Relaxed structures: Y6ScGaN8

One point defect at a time was put into Y6ScGaN8: N vacancy (site 4 of 4); Y vacancy (site 3 of 3); Li interstitial. The perfect cell has 48 atoms. Its lattice was held, and the atoms relaxed.

Y6ScGaN8 (R-3m), relaxed in PBEsol:
{"group": "R-3m", "cell": {"a": 3.367, "c": 64.947}, "sites": [["Ga", "3b", 0, 0, 0.5], ["N", "6c", 0, 0, 0.0629], ["N", "6c", 0, 0, 0.1843], ["N", "6c", 0, 0, 0.3139], ["N", "6c", 0, 0, 0.4398], ["Sc", "3a", 0, 0, 0], ["Y", "6c", 0, 0, 0.1284], ["Y", "6c", 0, 0, 0.2486], ["Y", "6c", 0, 0, 0.3744]]}

Y6ScGaN8 (R-3m), relaxed in r2SCAN+D3(BJ)-ATM:
{"group": "R-3m", "cell": {"a": 3.381, "c": 65.321}, "sites": [["Ga", "3b", 0, 0, 0.5], ["N", "6c", 0, 0, 0.0629], ["N", "6c", 0, 0, 0.1842], ["N", "6c", 0, 0, 0.3139], ["N", "6c", 0, 0, 0.4398], ["Sc", "3a", 0, 0, 0], ["Y", "6c", 0, 0, 0.1284], ["Y", "6c", 0, 0, 0.2486], ["Y", "6c", 0, 0, 0.3744]]}

A neutral N vacancy (site 4 of 4) in Y6ScGaN8 (R-3m), 48-atom cell, relaxed in r2SCAN:
47
Lattice="-5.084 -2.9353 0 5.084 -2.9353 0 1.6947 0.9784 21.8261" pbc="T T T"
N -3.388 -1.956 1.28
N -0.001 -1.956 1.28
N 3.389 -1.958 1.28
Y 0 -3.914 2.634
Y 1.694 -0.979 2.634
Y -1.695 -0.979 2.664
N -1.694 -2.94 4.147
N 1.691 -2.933 4.147
N 0.003 0.002 4.147
Y -3.447 -1.99 5.48
Y 0.057 -1.99 5.48
Y 3.389 -1.891 5.48
N 0 -3.914 6.984
N 1.695 -0.978 6.984
Y -1.695 -3.012 8.459
Y 1.628 -2.897 8.459
Y 0.067 0.038 8.459
N 3.389 -1.983 9.728
N -3.366 -1.944 9.728
N -0.023 -1.944 9.728
Ga -1.695 -0.979 10.896
Ga 0 -3.913 10.986
Ga 1.695 -0.978 10.986
N -1.694 -2.953 12.027
N 1.679 -2.926 12.027
N 0.016 0.009 12.027
Y -3.384 -1.954 13.467
Y -0.005 -1.954 13.467
Y 3.389 -1.963 13.467
N 0 -3.914 14.829
N -1.695 -0.978 14.829
N 1.695 -0.978 14.829
Y -1.694 -2.936 16.314
Y 1.694 -2.934 16.314
Y 0.001 0.001 16.314
N -3.389 -1.957 17.694
N 0 -1.957 17.694
N 3.389 -1.957 17.694
Y 0 -3.913 19.148
Y -1.695 -0.979 19.147
Y 1.696 -0.979 19.148
N -1.695 -2.935 20.556
N 1.695 -2.935 20.556
N 0 0 20.559
Sc 0 -1.954 21.81
Sc 3.392 -1.958 21.81
Sc 1.692 0.977 21.81

A neutral N vacancy (site 4 of 4) in Y6ScGaN8 (R-3m), 48-atom cell, relaxed in PBEsol:
47
Lattice="-5.0502 -2.9157 0 5.0502 -2.9157 0 1.6834 0.9719 21.6491" pbc="T T T"
N -3.365 -1.943 1.267
N -0.002 -1.943 1.267
N 3.367 -1.945 1.267
Y -0.001 -3.888 2.613
Y -1.684 -0.972 2.64
Y 1.683 -0.972 2.613
N -1.683 -2.922 4.113
N 1.678 -2.912 4.113
N 0.005 0.003 4.113
Y -3.425 -1.977 5.435
Y 0.056 -1.977 5.435
Y 3.366 -1.878 5.435
N 0 -3.888 6.926
N 1.684 -0.972 6.926
Y -1.683 -2.991 8.39
Y 1.619 -2.878 8.39
Y 0.065 0.038 8.392
N 3.366 -1.964 9.643
N -3.349 -1.934 9.643
N -0.018 -1.934 9.643
Ga -1.684 -0.972 10.818
Ga 0 -3.887 10.891
Ga 1.684 -0.972 10.891
N -1.683 -2.928 11.932
N 1.673 -2.909 11.932
N 0.012 0.007 11.932
Y -3.362 -1.941 13.358
Y -0.004 -1.941 13.358
Y 3.367 -1.949 13.358
N 0 -3.888 14.71
N -1.683 -0.972 14.71
N 1.683 -0.972 14.71
Y -1.683 -2.916 16.182
Y 1.683 -2.915 16.182
Y 0.002 0.001 16.183
N -3.367 -1.944 17.553
N 0 -1.944 17.553
N 3.366 -1.944 17.553
Y 0 -3.887 18.993
Y -1.683 -0.972 18.993
Y 1.684 -0.972 18.993
N -1.684 -2.916 20.393
N 1.683 -2.916 20.393
N 0 0 20.395
Sc 0 -1.941 21.634
Sc 3.369 -1.945 21.634
Sc 1.681 0.97 21.634

A neutral N vacancy (site 4 of 4) in Y6ScGaN8 (R-3m), 48-atom cell, relaxed in r2SCAN+D3(BJ)-ATM:
47
Lattice="-5.0718 -2.9282 0 5.0718 -2.9282 0 1.6906 0.9761 21.7735" pbc="T T T"
N -3.38 -1.952 1.276
N -0.001 -1.952 1.276
N 3.381 -1.953 1.276
Y 0 -3.904 2.628
Y 1.69 -0.976 2.628
Y -1.691 -0.976 2.658
N -1.69 -2.932 4.137
N 1.687 -2.926 4.137
N 0.003 0.002 4.138
Y -3.437 -1.984 5.468
Y 0.055 -1.984 5.468
Y 3.381 -1.888 5.468
N 0 -3.904 6.968
N 1.691 -0.976 6.968
Y -1.691 -3.002 8.438
Y 1.627 -2.891 8.438
Y 0.064 0.037 8.439
N 3.381 -1.976 9.707
N -3.36 -1.94 9.707
N -0.021 -1.94 9.707
Ga -1.691 -0.976 10.874
Ga 0 -3.904 10.956
Ga 1.691 -0.976 10.956
N -1.69 -2.944 11.997
N 1.677 -2.92 11.997
N 0.014 0.008 11.997
Y 3.381 -1.958 13.432
Y -3.376 -1.949 13.432
Y -0.005 -1.949 13.432
N 0 -3.904 14.793
N -1.691 -0.976 14.793
N 1.691 -0.976 14.793
Y -1.69 -2.929 16.274
Y 1.69 -2.927 16.274
Y 0.001 0.001 16.274
N -3.381 -1.952 17.652
N 0 -1.952 17.652
N 3.381 -1.952 17.652
Y 0 -3.903 19.102
Y -1.691 -0.976 19.101
Y 1.691 -0.976 19.102
N -1.691 -2.928 20.508
N 1.69 -2.928 20.508
N 0 0 20.51
Sc 3.384 -1.954 21.758
Sc 0 -1.949 21.758
Sc 1.688 0.975 21.758

A neutral Y vacancy (site 3 of 3) in Y6ScGaN8 (R-3m), 48-atom cell, spin-polarized, relaxed in r2SCAN:
47
Lattice="-5.084 -2.9353 0 5.084 -2.9353 0 1.6947 0.9784 21.8261" pbc="T T T"
Sc 1.743 -2.963 0.067
Sc -1.695 -2.88 0.067
Sc -0.049 -0.028 0.066
N -1.695 -4.732 1.157
N -3.528 -2.037 1.157
N 0.138 -2.037 1.157
Y 0 -3.914 2.664
Y 1.694 -0.978 2.664
N -1.694 -3.084 4.214
N 1.566 -2.86 4.214
N 0.129 0.075 4.215
Y 3.39 -1.988 5.498
Y -3.362 -1.941 5.497
Y -0.027 -1.94 5.498
N 0.001 -3.913 7.007
N -1.694 -0.978 6.962
N 1.695 -0.978 7.007
Y -1.694 -2.953 8.391
Y 1.68 -2.926 8.391
Y 0.016 0.009 8.391
N -3.383 -1.953 9.77
N -0.005 -1.954 9.77
N 3.39 -1.963 9.77
Ga 0 -3.913 10.918
Ga -1.695 -0.979 10.901
Ga 1.696 -0.979 10.918
N -1.695 -2.939 12.063
N 1.691 -2.933 12.063
N 0.003 0.002 12.063
Y -3.389 -1.956 13.429
Y -0.001 -1.956 13.429
Y 3.39 -1.958 13.429
N -1.696 -0.979 14.85
N 0 -3.913 14.851
N 1.696 -0.979 14.851
Y -1.695 -2.936 16.297
Y 1.694 -2.935 16.297
Y 0 0 16.303
N -3.392 -1.958 17.694
N 0 -1.954 17.694
N 3.391 -1.958 17.694
Y 0 -3.901 19.172
Y -1.706 -0.985 19.172
Y 1.705 -0.985 19.172
N -1.695 -2.935 20.487
N 1.694 -2.936 20.487
N 0 0 20.573

A neutral Y vacancy (site 3 of 3) in Y6ScGaN8 (R-3m), 48-atom cell, spin-polarized, relaxed in PBEsol:
47
Lattice="-5.0502 -2.9157 0 5.0502 -2.9157 0 1.6834 0.9719 21.6491" pbc="T T T"
Sc -1.684 -2.86 0.068
Sc 1.731 -2.944 0.068
Sc -0.049 -0.028 0.068
N -1.684 -4.696 1.138
N -3.509 -2.026 1.139
N 0.141 -2.026 1.138
Y 0 -3.888 2.657
Y 1.683 -0.972 2.657
N -1.683 -3.076 4.173
N 1.545 -2.835 4.173
N 0.139 0.08 4.173
Y 3.367 -1.982 5.439
Y -3.333 -1.924 5.439
Y -0.033 -1.924 5.439
N -1.683 -0.972 6.92
N 0 -3.887 6.952
N 1.684 -0.972 6.952
Y -1.683 -2.931 8.314
Y 1.671 -2.908 8.314
Y 0.013 0.008 8.315
N -3.362 -1.941 9.692
N -0.004 -1.941 9.692
N 3.367 -1.949 9.692
Ga 0 -3.887 10.825
Ga -1.684 -0.972 10.813
Ga 1.684 -0.972 10.825
N -1.683 -2.918 11.974
N 1.681 -2.914 11.974
N 0.003 0.002 11.974
Y -3.366 -1.944 13.318
Y -0.001 -1.943 13.318
Y 3.367 -1.945 13.318
N 0 -3.886 14.735
N -1.684 -0.972 14.734
N 1.685 -0.973 14.735
Y -1.684 -2.916 16.165
Y 1.683 -2.916 16.165
Y 0 0 16.171
N -3.369 -1.945 17.555
N 0 -1.941 17.555
N 3.369 -1.945 17.555
Y 0 -3.876 19.019
Y -1.694 -0.978 19.019
Y 1.693 -0.978 19.019
N -1.684 -2.916 20.324
N 1.683 -2.916 20.324
N 0 0 20.407

A neutral Y vacancy (site 3 of 3) in Y6ScGaN8 (R-3m), 48-atom cell, spin-polarized, relaxed in r2SCAN+D3(BJ)-ATM:
47
Lattice="-5.0718 -2.9282 0 5.0718 -2.9282 0 1.6906 0.9761 21.7735" pbc="T T T"
Sc 1.739 -2.956 0.066
Sc -1.691 -2.872 0.066
Sc -0.049 -0.028 0.066
N -1.691 -4.724 1.155
N -3.517 -2.031 1.155
N 0.135 -2.031 1.155
Y 0 -3.905 2.657
Y 1.69 -0.976 2.657
N -1.69 -3.074 4.202
N 1.564 -2.855 4.202
N 0.126 0.073 4.203
Y 3.382 -1.984 5.484
Y -3.354 -1.936 5.484
Y -0.027 -1.936 5.484
N -1.69 -0.976 6.947
N 0.001 -3.904 6.989
N 1.691 -0.976 6.989
Y -1.69 -2.945 8.371
Y 1.676 -2.919 8.371
Y 0.016 0.009 8.372
N 3.382 -1.958 9.748
N -3.375 -1.949 9.748
N -0.005 -1.949 9.748
Ga 0 -3.903 10.891
Ga -1.691 -0.976 10.876
Ga 1.691 -0.977 10.891
N -1.691 -2.932 12.032
N 1.688 -2.927 12.032
N 0.003 0.002 12.033
Y -3.381 -1.952 13.395
Y -0.001 -1.951 13.395
Y 3.381 -1.954 13.395
N 0 -3.903 14.815
N -1.692 -0.977 14.814
N 1.691 -0.977 14.815
Y -1.691 -2.929 16.257
Y 1.69 -2.928 16.257
Y 0 0 16.263
N -3.384 -1.953 17.652
N 3.383 -1.954 17.652
N 0 -1.95 17.652
Y 0 -3.893 19.126
Y -1.701 -0.982 19.126
Y 1.701 -0.982 19.126
N -1.691 -2.928 20.441
N 1.69 -2.928 20.441
N 0 0 20.523

A neutral Li interstitial in Y6ScGaN8 (R-3m), 48-atom cell, relaxed in r2SCAN:
49
Lattice="-5.084 -2.9353 0 5.084 -2.9353 0 1.6947 0.9784 21.8261" pbc="T T T"
Li 0.035 -3.893 0.475
N 1.676 -4.841 1.233
N 0.035 -1.998 1.233
N 3.477 -1.906 1.233
Y -1.661 -0.959 2.72
Y 1.729 -0.959 2.72
Y 0.034 -3.894 2.849
N -1.668 -2.911 4.127
N 1.738 -2.911 4.127
N 0.035 0.011 4.127
Y -3.348 -1.941 5.587
Y 0.034 -1.928 5.587
Y 3.416 -1.941 5.587
N 0.034 -3.894 6.984
N -1.66 -0.959 6.983
N 1.729 -0.959 6.983
Y -1.659 -2.916 8.424
Y 1.728 -2.916 8.423
Y 5.119 -2.914 8.424
N -3.355 -1.937 9.764
N 0.034 -1.937 9.764
N 3.422 -1.938 9.764
Ga 0.036 -3.893 10.916
Ga 3.422 -3.893 10.914
Ga 1.729 -0.96 10.914
N -1.659 -2.915 12.046
N 1.73 -2.915 12.045
N 0.035 0.021 12.046
Y -3.355 -1.939 13.407
Y 0.033 -1.936 13.407
Y 3.425 -1.936 13.407
N 0.036 -3.893 14.826
N 3.423 -3.893 14.826
N 1.73 -0.96 14.826
Y 1.729 -2.915 16.233
Y -1.66 -2.915 16.254
Y 0.035 0.02 16.254
N -3.355 -1.938 17.675
N 0.034 -1.937 17.675
N 3.424 -1.937 17.675
Y 0.069 -3.874 19.076
Y 3.39 -3.874 19.076
Y 1.73 -0.997 19.076
N 1.729 -2.915 20.442
N -1.66 -2.915 20.553
N 0.034 0.02 20.553
Sc -0.203 -1.8 21.774
Sc 3.662 -1.8 21.774
Sc 1.729 0.724 21.774

A neutral Li interstitial in Y6ScGaN8 (R-3m), 48-atom cell, relaxed in PBEsol:
49
Lattice="-5.0502 -2.9157 0 5.0502 -2.9157 0 1.6834 0.9719 21.6491" pbc="T T T"
Li 0.035 -3.867 0.476
N 1.665 -4.809 1.224
N 0.034 -1.985 1.224
N 3.454 -1.893 1.225
Y -1.65 -0.952 2.696
Y 1.717 -0.953 2.696
Y 0.034 -3.868 2.828
N -1.658 -2.891 4.095
N 1.727 -2.891 4.095
N 0.034 0.009 4.095
Y -3.326 -1.928 5.543
Y 0.034 -1.916 5.543
Y 3.394 -1.928 5.543
N 0.034 -3.868 6.928
N -1.65 -0.952 6.927
N 1.717 -0.952 6.927
Y -1.648 -2.897 8.357
Y 1.717 -2.897 8.356
Y 5.085 -2.894 8.357
N -3.333 -1.925 9.681
N 0.034 -1.924 9.681
N 3.4 -1.925 9.681
Ga 0.036 -3.867 10.828
Ga 3.4 -3.867 10.826
Ga 1.718 -0.953 10.826
N -1.648 -2.896 11.951
N 1.718 -2.896 11.95
N 0.035 0.021 11.951
Y -3.332 -1.925 13.298
Y 0.033 -1.923 13.298
Y 3.402 -1.924 13.298
N 0.036 -3.867 14.705
N 3.4 -3.867 14.705
N 1.718 -0.953 14.705
Y -1.649 -2.896 16.121
Y 1.718 -2.896 16.102
Y 0.035 0.02 16.121
N -3.332 -1.925 17.531
N 0.034 -1.923 17.531
N 3.402 -1.924 17.531
Y 0.067 -3.849 18.921
Y 3.369 -3.849 18.921
Y 1.718 -0.989 18.921
N 1.718 -2.896 20.274
N -1.649 -2.896 20.384
N 0.034 0.02 20.384
Sc -0.198 -1.789 21.596
Sc 3.635 -1.789 21.596
Sc 1.718 0.723 21.596

A neutral Li interstitial in Y6ScGaN8 (R-3m), 48-atom cell, relaxed in r2SCAN+D3(BJ)-ATM:
49
Lattice="-5.0718 -2.9282 0 5.0718 -2.9282 0 1.6906 0.9761 21.7735" pbc="T T T"
Li 0.035 -3.884 0.48
N 1.672 -4.83 1.229
N 0.034 -1.994 1.229
N 3.469 -1.901 1.229
Y -1.657 -0.956 2.711
Y 1.725 -0.957 2.711
Y 0.034 -3.885 2.843
N -1.665 -2.903 4.117
N 1.734 -2.903 4.117
N 0.035 0.01 4.117
Y -3.34 -1.937 5.573
Y 0.034 -1.924 5.573
Y 3.408 -1.937 5.573
N 0.034 -3.885 6.967
N -1.656 -0.956 6.967
N 1.725 -0.956 6.967
Y -1.655 -2.909 8.404
Y 1.724 -2.909 8.403
Y 5.106 -2.907 8.404
N -3.347 -1.933 9.742
N 0.034 -1.932 9.742
N 3.414 -1.933 9.742
Ga 0.036 -3.884 10.889
Ga 3.414 -3.883 10.888
Ga 1.725 -0.958 10.888
N -1.655 -2.908 12.016
N 1.725 -2.908 12.015
N 0.035 0.021 12.016
Y -3.347 -1.934 13.373
Y 0.033 -1.931 13.373
Y 3.417 -1.932 13.373
N 0.036 -3.883 14.79
N 3.415 -3.883 14.79
N 1.726 -0.957 14.79
Y -1.656 -2.908 16.214
Y 1.725 -2.908 16.195
Y 0.035 0.02 16.214
N -3.347 -1.933 17.633
N 0.034 -1.932 17.633
N 3.416 -1.932 17.633
Y 0.068 -3.865 19.031
Y 3.383 -3.865 19.031
Y 1.726 -0.994 19.031
N 1.725 -2.908 20.399
N -1.656 -2.908 20.502
N 0.034 0.02 20.502
Sc -0.197 -1.798 21.721
Sc 3.648 -1.798 21.721
Sc 1.725 0.728 21.721
